Relaxed structures from a DFT study of C on O's site in TiO2 (I41/amd)

They can include metastable forms and reference structures, such as a clean host or a free molecule. Learned potentials proposed many of the starting structures, and made any amorphous part.

A periodic cell (CO47Ti24, charge +6), relaxed in DD-RSH-CAM:
72
Lattice="0 0 9.58 -7.5551 7.5551 0 -9.4438 -1.8888 4.79" pbc="T T T"
Ti -4.013 3.032 1.177
Ti -7.37 6.376 1.224
C -2.234 0.943 1.254
O -1.715 -0.199 1.369
O -5.723 2.853 1.602
O -3.634 2.901 3.021
O -11.187 6.559 3.043
O -7.628 6.525 3.101
O -7.552 2.76 3.184
Ti -5.66 -0.948 3.582
Ti -5.703 2.83 3.617
Ti -9.452 2.909 3.595
Ti -9.415 6.626 3.74
O -5.562 0.945 3.981
O -13.157 4.727 3.997
O -9.427 4.691 4.04
O -5.636 4.705 4.008
O -1.878 0.951 4.051
O -9.375 0.741 4.208
O -5.648 -0.936 5.509
O -5.682 2.825 5.538
O -13.17 2.878 5.569
O -9.497 2.86 5.604
O -9.435 6.612 5.582
Ti -5.66 0.952 5.927
Ti -1.893 0.958 5.993
Ti -9.284 1.153 6.021
Ti -5.655 4.717 5.987
Ti -13.143 4.79 5.982
Ti -9.411 4.758 6.053
O -11.103 0.159 6.155
O -7.55 0.867 6.372
O -3.788 0.955 6.384
O -15.072 4.738 6.401
O -7.542 4.703 6.43
O -11.306 4.757 6.444
O -5.695 0.938 7.916
O -9.517 1.018 7.899
O -1.885 0.959 7.914
O -5.665 4.745 7.971
O -13.209 4.75 7.957
O -9.415 4.803 7.977
Ti -3.802 0.96 8.228
Ti -7.532 0.889 8.38
Ti -7.524 4.602 8.358
Ti -15.056 4.683 8.391
Ti -11.313 4.726 8.368
Ti -11.326 0.981 8.538
O -7.601 -0.962 8.764
O -7.572 2.822 8.787
O -11.317 2.874 8.84
O -3.838 2.767 8.872
O -11.358 6.694 8.869
O -7.468 6.878 9.028
O -7.558 0.925 10.308
O -15.106 4.708 10.324
O -11.353 0.96 10.375
O -11.236 4.714 10.384
O -7.606 4.676 10.352
O -3.494 0.968 10.61
Ti -7.546 -0.991 10.708
Ti -7.639 2.731 10.785
Ti -11.348 2.844 10.819
Ti -11.493 6.452 10.758
O -9.428 -0.94 11.134
O -5.656 -0.935 11.131
O -9.448 2.808 11.245
O -13.212 2.851 11.222
O -7.486 -0.936 12.665
O -11.317 2.76 12.773
Ti -9.394 -0.926 12.98
Ti -13.213 2.87 13.15

A periodic cell (CO47Ti24, charge +5, net moment 1 μB), relaxed in DD-RSH-CAM:
72
Lattice="0 0 9.58 -7.5551 7.5551 0 -9.4438 -1.8888 4.79" pbc="T T T"
C -1.362 0.957 1.157
Ti -4.031 2.843 1.157
Ti -7.338 6.33 1.209
O -1.758 -0.185 1.29
O -5.746 2.88 1.624
O -3.645 2.863 3.017
O -11.187 6.614 3.015
O -7.675 6.553 3.053
O -7.564 2.757 3.195
Ti -5.685 -0.975 3.613
Ti -5.715 2.827 3.625
Ti -9.469 2.92 3.588
Ti -9.445 6.642 3.762
O -5.584 0.934 3.993
O -13.156 4.719 4.027
O -9.439 4.714 4.049
O -5.656 4.704 4.009
O -1.874 0.964 4.085
O -9.386 0.778 4.19
O -5.651 -0.955 5.53
O -5.669 2.826 5.543
O -13.154 2.813 5.57
O -9.476 2.885 5.602
O -9.457 6.622 5.604
Ti -5.618 0.919 5.936
Ti -1.957 0.992 6.043
Ti -9.257 1.186 6.009
Ti -13.119 4.697 5.979
Ti -5.644 4.703 5.995
O -11.218 0.201 6.085
Ti -9.423 4.777 6.063
O -7.541 0.888 6.382
O -3.799 0.953 6.403
O -15.056 4.688 6.404
O -7.546 4.705 6.435
O -11.307 4.729 6.451
O -5.709 0.923 7.93
O -9.567 0.993 7.859
O -1.903 0.955 7.967
O -13.217 4.727 7.979
O -5.669 4.733 7.972
O -9.413 4.787 7.985
Ti -7.526 4.607 8.348
Ti -7.525 0.888 8.381
Ti -3.835 0.964 8.375
Ti -15.035 4.681 8.395
Ti -11.307 4.759 8.413
Ti -11.356 0.987 8.584
O -7.622 -0.969 8.775
O -7.587 2.803 8.79
O -3.813 2.835 8.789
O -11.343 6.629 8.798
O -11.325 2.877 8.875
O -7.468 6.798 8.994
O -7.577 0.91 10.318
O -4.013 0.965 10.31
O -15.14 4.703 10.325
O -11.373 0.975 10.412
O -7.601 4.643 10.354
O -11.244 4.785 10.391
Ti -7.579 -1.006 10.728
Ti -11.553 6.662 10.729
Ti -7.646 2.714 10.792
Ti -11.364 2.951 10.814
O -5.711 -0.999 11.168
O -9.449 -0.943 11.178
O -9.453 2.829 11.245
O -13.218 2.887 11.217
O -7.513 -0.95 12.711
O -11.316 2.802 12.78
Ti -9.414 -0.94 13.006
Ti -13.209 2.825 13.182

A periodic cell (CO47Ti24, charge +4), relaxed in DD-RSH-CAM:
72
Lattice="0 0 9.58 -7.5551 7.5551 0 -9.4438 -1.8888 4.79" pbc="T T T"
C -1.184 0.958 1.131
Ti -3.973 2.824 1.164
Ti -7.389 6.436 1.189
O -1.749 -0.168 1.311
O -5.71 2.89 1.62
O -3.642 2.863 3.038
O -11.184 6.596 3.038
O -7.65 6.543 3.084
O -7.541 2.784 3.188
Ti -5.665 -0.974 3.607
Ti -5.696 2.838 3.615
Ti -9.454 2.856 3.595
Ti -9.428 6.623 3.766
O -5.584 0.938 3.991
O -13.161 4.717 4.027
O -5.645 4.716 4.012
O -9.373 0.844 4.098
O -1.863 0.95 4.097
O -9.423 4.687 4.067
O -5.633 -0.952 5.53
O -5.671 2.829 5.542
O -13.159 2.812 5.571
O -9.503 2.817 5.61
O -9.454 6.602 5.607
Ti -5.636 0.921 5.938
Ti -1.947 0.973 6.047
Ti -9.304 1.067 5.983
Ti -13.139 4.699 5.985
Ti -9.427 4.718 6.044
Ti -5.644 4.709 5.995
O -11.212 0.178 6.105
O -7.561 0.85 6.377
O -3.799 0.952 6.4
O -11.316 4.721 6.446
O -7.549 4.705 6.433
O -15.084 4.75 6.395
O -5.716 0.948 7.919
O -9.543 1.004 7.885
O -1.903 0.947 7.967
O -13.229 4.73 7.967
O -5.66 4.727 7.962
O -9.422 4.764 7.979
Ti -7.552 0.921 8.386
Ti -3.843 0.964 8.366
Ti -15.07 4.7 8.393
Ti -7.533 4.681 8.36
Ti -11.315 4.754 8.406
Ti -11.338 0.968 8.579
O -7.615 -0.948 8.793
O -7.573 2.836 8.814
O -3.786 2.835 8.788
O -11.339 6.63 8.794
O -11.329 2.873 8.872
O -7.469 6.713 8.899
O -7.57 0.931 10.329
O -4.046 0.964 10.294
O -15.137 4.718 10.329
O -11.357 0.967 10.407
O -7.614 4.707 10.373
O -11.236 4.789 10.387
Ti -7.558 -0.983 10.748
Ti -11.493 6.686 10.736
Ti -7.62 2.761 10.783
Ti -11.347 2.953 10.811
O -5.681 -0.984 11.179
O -9.442 -0.941 11.206
O -9.439 2.831 11.242
O -13.211 2.888 11.212
O -7.508 -0.954 12.728
O -11.311 2.809 12.77
Ti -9.426 -0.945 13.039
Ti -13.205 2.825 13.179

A periodic cell (CO47Ti24, charge +2), relaxed in DD-RSH-CAM:
72
Lattice="0 0 9.58 -7.5551 7.5551 0 -9.4438 -1.8888 4.79" pbc="T T T"
C -1.179 0.956 0.794
Ti -3.931 2.813 1.152
Ti -7.401 6.455 1.214
O -1.633 -0.2 1.368
O -5.686 2.866 1.614
O -3.634 2.867 3.026
O -11.145 6.585 3.007
O -7.574 6.517 3.146
O -7.528 2.808 3.187
Ti -5.733 -0.967 3.59
Ti -9.455 2.847 3.609
Ti -5.685 2.85 3.609
Ti -9.394 6.651 3.696
O -5.583 0.944 3.982
O -13.165 4.712 4.024
O -9.412 4.705 4.049
O -5.61 4.718 4.022
O -9.409 0.944 4.094
O -1.84 0.955 4.056
O -5.647 -0.955 5.53
O -5.694 2.834 5.537
O -13.142 2.812 5.567
O -9.509 2.852 5.615
O -9.456 6.619 5.56
Ti -5.631 0.923 5.936
Ti -1.894 0.965 6.026
Ti -9.319 1.059 6.003
Ti -13.149 4.718 5.984
Ti -9.421 4.732 6.014
Ti -5.656 4.717 5.997
O -11.127 0.212 6.141
O -7.558 0.846 6.402
O -3.833 0.961 6.364
O -11.312 4.744 6.435
O -7.549 4.716 6.435
O -15.064 4.765 6.414
O -5.718 0.934 7.928
O -2.014 0.929 7.887
O -9.495 1.031 7.94
O -13.211 4.73 7.97
O -5.657 4.721 7.961
O -9.421 4.751 7.97
Ti -7.554 0.901 8.398
Ti -3.855 0.948 8.356
Ti -15.064 4.734 8.414
Ti -11.309 4.743 8.398
Ti -7.54 4.704 8.389
Ti -11.307 0.935 8.517
O -7.621 -0.951 8.816
O -7.551 2.827 8.836
O -3.797 2.835 8.781
O -11.322 2.865 8.845
O -11.35 6.617 8.793
O -7.496 6.617 8.899
O -3.988 0.957 10.301
O -7.584 0.918 10.362
O -11.355 0.962 10.363
O -15.145 4.72 10.357
O -7.612 4.69 10.398
O -11.246 4.767 10.377
Ti -11.501 6.668 10.747
Ti -7.614 2.76 10.784
Ti -11.341 2.922 10.788
Ti -7.679 -0.974 10.85
O -5.683 -0.974 11.189
O -9.485 -0.938 11.236
O -9.441 2.825 11.238
O -13.209 2.874 11.206
O -7.511 -0.958 12.766
O -11.316 2.82 12.755
Ti -13.203 2.828 13.175
Ti -9.633 -0.941 13.334

A periodic cell (CO47Ti24, charge +1, net moment 1 μB), relaxed in DD-RSH-CAM:
72
Lattice="0 0 9.58 -7.5551 7.5551 0 -9.4438 -1.8888 4.79" pbc="T T T"
Ti -7.54 6.677 1.127
Ti -3.801 2.85 1.21
O -5.675 2.833 1.64
O -9.461 6.671 1.609
O -7.55 6.674 3.141
O -7.604 2.784 3.178
O -3.82 2.827 3.194
O -11.343 6.647 3.159
Ti -9.452 3.14 3.535
Ti -9.423 6.749 3.525
Ti -5.646 -0.955 3.583
Ti -5.71 2.814 3.605
O -9.432 4.841 3.93
O -5.715 0.932 4.023
O -1.917 0.995 4.001
O -13.194 4.718 4.014
O -5.705 4.707 4.001
O -9.436 0.221 4.553
O -9.453 2.878 5.417
C -9.434 -0.718 5.479
O -9.464 6.627 5.535
O -5.695 -0.938 5.552
O -13.236 2.828 5.558
O -5.666 2.827 5.555
Ti -5.675 0.942 5.989
Ti -1.946 0.972 5.964
Ti -13.231 4.725 5.984
Ti -5.659 4.723 5.98
Ti -9.449 4.802 6.015
Ti -9.449 1.186 6.312
O -3.799 0.959 6.394
O -15.079 4.719 6.404
O -11.323 4.748 6.408
O -7.553 4.714 6.399
O -11.348 1.036 6.499
O -7.552 1.01 6.496
O -1.882 0.897 7.887
O -13.213 4.712 7.949
O -9.444 4.655 7.918
O -5.656 4.677 7.946
O -5.634 0.921 7.978
O -9.449 1.036 8.132
Ti -15.126 4.681 8.35
Ti -7.483 0.884 8.446
Ti -11.428 1.006 8.438
Ti -3.767 0.957 8.387
Ti -7.531 4.594 8.372
Ti -11.361 4.749 8.378
O -7.559 6.485 8.746
O -7.511 -0.966 8.785
O -7.501 2.787 8.822
O -3.739 2.834 8.812
O -11.379 2.861 8.835
O -11.303 6.617 8.802
O -3.766 0.968 10.339
O -15.086 4.694 10.325
O -7.56 4.681 10.329
O -7.54 0.916 10.375
O -11.364 0.962 10.385
O -11.329 4.741 10.354
Ti -7.487 -0.966 10.735
Ti -11.34 2.867 10.784
Ti -7.554 2.855 10.776
Ti -11.315 6.623 10.77
O -9.443 -1.012 11.072
O -5.647 -0.936 11.187
O -13.212 2.852 11.221
O -9.45 2.874 11.179
O -7.553 -1.033 12.68
O -11.3 2.808 12.76
Ti -9.425 -1.259 12.918
Ti -13.218 2.831 13.174

A periodic cell (CO47Ti24), relaxed in DD-RSH-CAM:
72
Lattice="0 0 9.58 -7.5551 7.5551 0 -9.4438 -1.8888 4.79" pbc="T T T"
C -0.725 0.725 1.012
Ti -3.811 2.875 1.209
Ti -7.343 6.483 1.19
O -1.611 -0.287 1.378
O -5.693 2.872 1.639
O -11.161 6.602 3.026
O -7.564 2.788 3.182
O -3.807 2.824 3.186
O -7.526 6.495 3.17
Ti -5.674 -0.953 3.564
Ti -5.669 2.822 3.604
Ti -9.422 2.8 3.669
Ti -9.354 6.647 3.692
O -5.644 0.919 4.001
O -1.87 0.987 4.026
O -13.14 4.734 3.997
O -9.41 4.705 4.003
O -5.623 4.709 4.038
O -9.368 0.826 4.096
O -5.609 -0.955 5.528
O -13.258 2.863 5.547
O -9.429 6.633 5.522
O -5.71 2.808 5.567
O -9.465 2.856 5.554
Ti -9.581 0.658 5.992
Ti -5.729 0.914 5.982
Ti -1.93 1.002 5.977
Ti -9.411 4.642 5.96
Ti -13.127 4.732 5.984
Ti -5.647 4.696 5.997
O -7.587 0.774 6.412
O -3.797 0.969 6.392
O -11.299 4.737 6.425
O -7.537 4.714 6.407
O -15.017 4.784 6.426
O -11.413 1.077 6.458
O -5.685 0.948 7.927
O -1.925 0.908 7.917
O -5.644 4.677 7.948
O -9.478 0.957 8.005
O -13.178 4.726 7.975
O -9.419 4.732 7.954
Ti -7.623 0.915 8.344
Ti -3.829 0.984 8.348
Ti -11.343 0.998 8.396
Ti -15.058 4.718 8.427
Ti -7.554 4.67 8.371
Ti -11.289 4.756 8.41
O -7.568 -0.967 8.816
O -7.539 2.792 8.79
O -11.332 2.874 8.849
O -3.756 2.853 8.798
O -11.338 6.648 8.79
O -7.41 6.567 8.803
O -7.564 0.915 10.348
O -3.864 1.001 10.327
O -7.657 4.644 10.329
O -11.358 0.975 10.375
O -15.098 4.715 10.361
O -11.208 4.788 10.367
Ti -11.411 6.705 10.741
Ti -7.625 -0.942 10.798
Ti -7.577 2.779 10.784
Ti -11.285 2.873 10.803
O -9.457 -0.943 11.194
O -5.633 -0.923 11.179
O -9.439 2.787 11.221
O -13.195 2.877 11.207
O -7.51 -0.985 12.733
O -11.305 2.8 12.767
Ti -9.534 -1.019 13.185
Ti -13.202 2.839 13.157

A periodic cell (CO47Ti24, charge -1, net moment 1 μB), relaxed in DD-RSH-CAM:
72
Lattice="0 0 9.58 -7.5551 7.5551 0 -9.4438 -1.8888 4.79" pbc="T T T"
Ti -3.774 2.832 1.203
Ti -7.553 6.559 1.221
O -5.662 2.818 1.624
O -9.457 6.589 1.635
O -3.784 2.824 3.165
O -7.554 2.851 3.152
O -7.55 6.533 3.21
O -11.347 6.627 3.165
Ti -5.683 -0.942 3.578
Ti -9.447 2.846 3.588
Ti -5.667 2.831 3.587
Ti -9.442 6.615 3.582
O -5.675 0.941 4.018
O -9.423 1.001 4.004
O -1.871 0.961 4.001
O -13.226 4.721 4.017
O -5.641 4.706 4.022
O -9.461 4.761 3.994
O -9.466 2.926 5.523
O -5.682 -0.946 5.555
O -13.227 2.835 5.557
O -5.671 2.825 5.56
O -9.459 6.633 5.554
C -9.48 -0.944 5.69
Ti -5.652 0.941 5.993
Ti -9.434 0.996 6.01
Ti -1.851 0.954 5.982
Ti -13.223 4.723 5.991
Ti -9.443 4.748 5.976
Ti -5.667 4.715 5.983
O -11.346 0.983 6.427
O -7.548 0.963 6.42
O -3.78 0.953 6.413
O -15.103 4.699 6.421
O -7.553 4.732 6.395
O -11.342 4.751 6.417
O -1.878 0.944 7.944
O -9.446 4.701 7.945
O -5.659 4.697 7.944
O -5.652 0.919 7.952
O -9.445 1.016 8.002
O -13.218 4.721 7.954
Ti -11.322 0.944 8.38
Ti -7.56 0.938 8.376
Ti -3.768 0.942 8.372
Ti -15.123 4.721 8.386
Ti -11.336 4.724 8.379
Ti -7.558 4.708 8.378
O -7.566 -0.963 8.793
O -11.351 2.847 8.812
O -7.52 2.792 8.783
O -3.766 2.832 8.809
O -11.319 6.612 8.81
O -7.537 6.551 8.792
O -7.552 0.922 10.344
O -3.77 0.946 10.348
O -11.348 0.955 10.349
O -7.574 4.629 10.312
O -15.108 4.71 10.349
O -11.339 4.728 10.351
Ti -7.595 -0.953 10.776
Ti -11.333 2.837 10.771
Ti -7.558 2.809 10.768
Ti -11.343 6.611 10.786
O -9.447 -0.942 11.11
O -5.667 -0.948 11.203
O -13.223 2.836 11.204
O -9.452 2.821 11.187
O -7.566 -0.951 12.732
O -11.339 2.844 12.737
Ti -13.224 2.833 13.168
Ti -9.45 -0.946 13.26

A periodic cell (CO47Ti24, charge -2), relaxed in DD-RSH-CAM:
72
Lattice="0 0 9.58 -7.5551 7.5551 0 -9.4438 -1.8888 4.79" pbc="T T T"
Ti -3.766 2.832 1.21
Ti -7.558 6.642 1.184
O -5.663 2.818 1.627
O -9.475 6.546 1.647
O -3.794 2.82 3.172
O -7.556 2.857 3.157
O -11.353 6.636 3.175
O -7.551 6.583 3.209
Ti -5.693 -0.939 3.579
Ti -9.445 2.843 3.603
Ti -5.67 2.832 3.588
Ti -9.439 6.619 3.577
O -5.688 0.944 4.023
O -9.425 1.011 3.98
O -1.889 0.963 3.995
O -13.23 4.721 4.02
O -5.651 4.71 4.022
O -9.454 4.767 3.998
O -9.464 2.927 5.52
C -9.476 -0.945 5.632
O -5.693 -0.946 5.561
O -13.228 2.834 5.553
O -5.66 2.831 5.558
O -9.459 6.632 5.557
Ti -9.434 0.912 5.972
Ti -5.659 0.946 6.003
Ti -1.846 0.947 5.988
Ti -13.232 4.723 5.998
Ti -9.442 4.733 5.973
Ti -5.672 4.723 5.984
O -11.364 1.021 6.44
O -7.528 1.005 6.435
O -3.786 0.955 6.411
O -15.083 4.664 6.436
O -11.339 4.748 6.419
O -7.55 4.729 6.396
O -1.897 0.943 7.926
O -9.445 4.694 7.949
O -5.658 4.693 7.947
O -5.646 0.907 7.962
O -9.446 0.965 8
O -13.208 4.725 7.962
Ti -11.312 0.941 8.372
Ti -7.563 0.934 8.37
Ti -3.757 0.94 8.373
Ti -15.132 4.724 8.377
Ti -11.333 4.723 8.379
Ti -7.56 4.711 8.393
O -7.55 -0.964 8.789
O -11.341 2.844 8.813
O -7.529 2.785 8.787
O -3.764 2.832 8.811
O -7.541 6.542 8.769
O -11.306 6.61 8.815
O -7.551 0.922 10.348
O -7.564 4.627 10.309
O -11.351 4.722 10.35
O -3.757 0.946 10.353
O -11.347 0.957 10.351
O -15.106 4.708 10.352
Ti -7.604 -0.945 10.783
Ti -11.329 2.83 10.773
Ti -7.559 2.823 10.765
Ti -11.338 6.606 10.797
O -9.446 -0.943 11.085
O -5.66 -0.948 11.202
O -13.222 2.836 11.206
O -9.454 2.827 11.186
O -7.549 -0.951 12.718
O -11.341 2.849 12.74
Ti -13.224 2.833 13.17
Ti -9.451 -0.945 13.315

A periodic cell (CO47Ti24, charge +3, net moment 1 μB), relaxed in DD-RSH-CAM:
72
Lattice="0 0 9.58 -7.5551 7.5551 0 -9.4438 -1.8888 4.79" pbc="T T T"
C -1.141 0.957 0.935
Ti -3.977 2.817 1.159
Ti -7.371 6.374 1.178
O -1.64 -0.16 1.291
O -5.705 2.865 1.616
O -3.619 2.861 3.017
O -11.137 6.604 3.004
O -7.634 6.524 3.086
O -7.533 2.803 3.187
Ti -5.703 -0.966 3.603
Ti -5.707 2.846 3.617
Ti -9.465 2.869 3.593
Ti -9.41 6.65 3.748
O -5.572 0.944 3.988
O -13.158 4.715 4.027
O -5.63 4.715 4.009
O -9.382 0.969 4.094
O -1.85 0.96 4.089
O -9.419 4.716 4.073
O -5.648 -0.952 5.534
O -5.69 2.834 5.54
O -13.156 2.811 5.57
O -9.508 2.874 5.634
O -9.456 6.627 5.601
Ti -5.62 0.92 5.938
Ti -9.296 1.136 5.965
Ti -13.139 4.706 5.978
Ti -5.647 4.71 5.994
Ti -9.43 4.762 6.041
O -11.124 0.171 6.076
Ti -1.898 0.982 6.08
O -7.564 0.871 6.375
O -3.816 0.963 6.387
O -15.072 4.733 6.395
O -11.319 4.747 6.445
O -7.551 4.713 6.435
O -5.732 0.932 7.921
O -9.543 1.023 7.884
O -1.989 0.947 7.963
O -13.229 4.728 7.97
O -5.657 4.705 7.956
O -9.43 4.753 7.98
Ti -7.557 0.903 8.378
Ti -3.847 0.955 8.36
Ti -15.066 4.719 8.397
Ti -7.537 4.681 8.36
Ti -11.317 4.752 8.406
Ti -11.325 0.95 8.565
O -7.633 -0.958 8.791
O -7.576 2.812 8.823
O -3.811 2.84 8.787
O -11.366 6.62 8.793
O -11.336 2.868 8.867
O -7.468 6.59 8.898
O -7.574 0.908 10.339
O -3.997 0.961 10.303
O -15.142 4.712 10.335
O -11.353 0.97 10.4
O -7.6 4.654 10.398
O -11.239 4.778 10.383
Ti -11.525 6.67 10.742
Ti -7.648 -0.989 10.802
Ti -7.624 2.726 10.783
Ti -11.353 2.941 10.802
O -5.685 -0.987 11.176
O -9.459 -0.94 11.206
O -9.443 2.828 11.244
O -13.212 2.886 11.204
O -7.471 -0.956 12.744
O -11.32 2.83 12.766
Ti -9.474 -0.943 13.212
Ti -13.209 2.824 13.18

A periodic cell (CO47Ti24, charge +5, atomic moments summing to 0.7 μB), relaxed in r2SCAN:
72
Lattice="0 0 9.58 -7.5551 7.5551 0 -9.4438 -1.8888 4.79" pbc="T T T"
C -1.368 0.965 1.188
Ti -4.01 2.856 1.155
Ti -7.367 6.354 1.208
O -1.789 -0.192 1.286
O -5.747 2.953 1.602
O -3.668 2.862 3.045
O -11.194 6.608 3.045
O -7.66 6.567 3.078
O -7.552 2.71 3.213
Ti -5.653 -0.973 3.606
Ti -5.691 2.824 3.618
Ti -9.459 2.872 3.595
Ti -9.439 6.627 3.771
O -5.544 0.931 3.962
O -13.128 4.719 4.007
O -9.413 4.697 4.029
O -5.661 4.704 3.986
O -1.882 0.962 4.06
O -9.4 0.793 4.158
O -5.647 -0.957 5.553
O -13.107 2.814 5.594
O -5.68 2.824 5.57
O -9.515 2.864 5.63
O -9.446 6.623 5.631
Ti -5.632 0.916 5.931
Ti -1.957 0.99 6.047
Ti -9.287 1.15 6.013
Ti -13.12 4.705 5.984
Ti -5.646 4.703 5.996
O -11.264 0.22 6.076
Ti -9.415 4.761 6.062
O -7.556 0.835 6.352
O -3.802 0.948 6.388
O -15.063 4.703 6.371
O -11.299 4.748 6.433
O -7.543 4.684 6.413
O -5.722 0.935 7.937
O -9.564 0.982 7.89
O -1.899 0.956 7.997
O -13.219 4.734 8.001
O -9.411 4.81 8
O -5.665 4.76 8.001
Ti -7.552 0.894 8.38
Ti -3.845 0.97 8.371
Ti -7.53 4.642 8.363
Ti -15.062 4.683 8.385
Ti -11.303 4.768 8.406
Ti -11.365 0.991 8.587
O -7.642 -0.968 8.756
O -7.594 2.815 8.776
O -3.813 2.841 8.763
O -11.325 2.879 8.844
O -11.341 6.639 8.775
O -7.483 6.767 8.953
O -7.532 0.901 10.339
O -4.046 0.971 10.334
O -15.174 4.7 10.342
O -11.384 0.983 10.438
O -7.656 4.654 10.388
O -11.155 4.798 10.408
Ti -7.565 -1.008 10.729
Ti -11.516 6.661 10.732
Ti -7.637 2.713 10.794
Ti -11.344 2.956 10.814
O -5.698 -1.053 11.149
O -9.453 -0.924 11.147
O -9.452 2.79 11.227
O -13.212 2.925 11.189
O -7.508 -0.945 12.735
O -11.31 2.779 12.793
Ti -9.413 -0.943 12.99
Ti -13.203 2.833 13.177
